Crystal record: BeZnSi2As4 (P1)

BeZnSi2As4 was derived from BeZnSi2As4 (I-4) by rearranging the Be and Zn atoms into a pattern of space group P1.

HSE06: hybrid DFT (VASP), gave the structure
r2SCAN: meta-GGA DFT (VASP), relaxed for itself

Computing times, on virtual CPUs of a shared Intel Xeon server
Method | k-points | One run
HSE06 (VASP) | 2×2×2 | 6 min on 12 CPUs
r2SCAN (VASP) | 4×4×4 | 5.1 min on 16 CPUs
One run is the wall time to compute the 24-atom cell from scratch, at fixed geometry with those k-points, plus any analysis of its bands, orbitals and charges, which differs between methods. Semilocal runs correct the energies, forces and stresses of HSE06 (VASP) for a coarse k-mesh, and a single run's time leaves them out.

The HSE06 k-mesh is coarse, which can put its gap about 0.1 eV off.

The crystal is triclinic (P1). Its primitive cell in POSCAR format:
BeZnSi2As4
1.0
2.7337 2.7342 -5.4019
2.7323 2.7324 5.4003
5.4657 -10.9328 0.0011
Be Zn Si As
3 3 6 12
Direct
0.0037 0.0028 0.0055
0.3328 0.3344 0.6649
0.0827 0.5826 0.163
0.6631 0.6606 0.3294
0.4163 0.9146 0.8312
0.7504 0.2506 0.5062
0.4985 0.4969 0.9966
0.8389 0.8379 0.6739
0.1626 0.166 0.3294
0.9188 0.4202 0.8402
0.2487 0.7504 0.4971
0.5824 0.0801 0.1627
0.537 0.2991 0.8249
0.8829 0.6364 0.5075
0.2029 0.949 0.1622
0.6411 0.8749 0.0023
0.977 0.2155 0.6774
0.2733 0.5402 0.3247
0.7185 0.4519 0.1577
0.0363 0.7975 0.8446
0.3613 0.1287 0.5025
0.1241 0.3707 0.0075
0.456 0.6932 0.659
0.7909 0.0462 0.3296

Property | Method and value
Band gap (eV) | HSE06 gives 1.72, r2SCAN gives 1.35
Formation energy (eV/atom) | HSE06 gives −0.292, r2SCAN gives −0.281
Volume per atom (Å³) | HSE06 gives 20.17, r2SCAN gives 20.19

In HSE06 the gap is direct in this ordered cell; the valence edge is mainly As p.

At 0 K, the machine-learned potential MACE-MPA-0 finds no imaginary vibration at the zone centre.